Crystal record: TiV2Au (F-43m)

TiV2Au was derived from TiV2Ir (F-43m) by replacing Ir by Au.

The geometry is from r2SCAN (our DFT code, 500 eV cutoff) under symmetry constraints. Values from PBEsol (our DFT code) follow a separate relaxation.

Computing times, on virtual CPUs of a shared AMD EPYC server
Method | k-points | One run
r2SCAN (our DFT code) | 12×12×12 | 35 s on 1 CPU
PBEsol (our DFT code) | 12×12×12 | 25 s on 1 CPU
rSCAN (GPAW) | 12×12×12 | not given
MS1 (VASP) | 12×12×12 | not given
HSE06 (our DFT code) | 10×10×10 | 41 s on 6 CPUs
RPA@r2SCAN (VASP) | n/a | not given
One run is the wall time to compute the 4-atom cell from scratch, at fixed geometry with those k-points, plus any analysis of its bands, orbitals and charges, which differs between methods. The RPA's time for a cell covers about twenty starts of its program, on the primitive cell and several k-meshes, which count as one run.

The plasma energy is the unscreened one, from the bands' slopes on the Fermi surface, which was sampled on a fine grid of its own, and not on the k-mesh. It is not the plasmon's energy, which is shifted by transitions between bands. Among metals that have been measured, Drude fits to optical data mostly come within 10% of such values for simple and noble metals. They are up to about 40% lower for transition metals and their compounds, and lower still for strongly correlated ones. Spin-orbit coupling can matter with Au: in tests on metals with 5d elements, it lowered the plasma energy by 5% typically and 17% at most. The resistivity is only the part that phonons cause in a perfect, ordered crystal, by the Boltzmann equation with harmonic phonons and no thermal expansion. In tests, half of 74 compounds measured 1.1 to 2 times r2SCAN's value, or 1.2 to 2.1 times PBEsol's, in part from their defects. A quarter measured more, carbides often several times as much, and a few about a third less than was computed. Spin-orbit coupling is left out, and can matter with Au: in tests with Ta, W, Re, Ir and Pt, leaving it out put the resistivity 4 to 36% low. With a mean free path under about 3 nm a real metal's resistivity begins to saturate. That is left out, and may be why PBEsol puts titanium's and vanadium's about 25% high. Vanadium's is 60% high in r2SCAN, which makes its coupling too strong.

The crystal is cubic (F-43m). Its primitive cell in POSCAR format:
TiV2Au
1.0
0 3.0995 3.0995
3.0995 0 3.0995
3.0995 3.0995 0
Ti V Au
1 2 1
Direct
0 0 0
0.5 0.5 0.5
0.75 0.75 0.75
0.25 0.25 0.25

At 0 K, r2SCAN finds no imaginary vibration in a supercell of 256 atoms, though the machine-learned potential SevenNet-0 finds almost no stiffness against one strain. The RPA's numerical error is about 5 meV per atom in a crystal with a clear gap and 15 in one without, or at times three times that, so it doesn't resolve smaller differences. In RPA@r2SCAN (VASP), at the r2SCAN geometry, this crystal's formation energy from the elements is −0.011 eV/atom.

Property | Method and value
Formation energy (eV/atom) | r2SCAN gives −0.026, PBEsol gives −0.044
Volume per atom (Å³) | r2SCAN gives 14.89, PBEsol gives 14.57
Resistivity from phonons at 300 K (mean over directions), in μΩ cm | r2SCAN gives 51.8, PBEsol gives 45.5
Drude plasma energy (mean over directions), in eV | r2SCAN gives 3.64, PBEsol gives 3.73

It has no band gap in r2SCAN. It has none in HSE06 either.